Computed properties of BiNbAs2Cl2 (P-6m2)

BiNbAs2Cl2 was built from BiTaAs2Cl2 (P-6m2; itself made from MoSe2 by substitution) by replacing Ta by Nb.

Method
PBE+D3(BJ): plane-wave DFT (GPAW), gave the structure

Computing times, on virtual CPUs of a shared server
Method | k-points | One run
PBE+D3(BJ) (GPAW) | 14×14×3 | 2.5 min on 2 CPUs
r2SCAN+rVV10 (VASP) | 14×14×3 | not given
One run is the wall time to compute the 6-atom cell from scratch, at fixed geometry with those k-points, plus any analysis of its bands, orbitals and charges, which differs between methods.

A machine-learned potential finds that this structure, once disturbed, distorts and gains at least 195 meV per atom. The density of states is a broadened average over interpolated bands, and can be 20% or more from the value at the Fermi level itself.

Structure
The crystal is hexagonal (P-6m2). Its primitive cell in fractional coordinates:
a, b, c = 3.16, 3.16, 14.961 Å; α, β, γ = 90°, 90°, 120°
Cl 0.6667 0.3333 0.1178
Cl 0.6667 0.3333 0.8822
As 0.3333 0.6667 0.6741
As 0.3333 0.6667 0.3259
Nb 0.3333 0.6667 0
Bi 0.6667 0.3333 0.5

Properties
Property | PBE+D3(BJ)
Formation energy (eV/atom) | −0.225
Volume per atom (Å³) | 21.56
Density of states at E_F (states/eV per atom) | 0.55

It has no band gap in PBE+D3(BJ), and the states at the Fermi level are mainly Nb d and As p.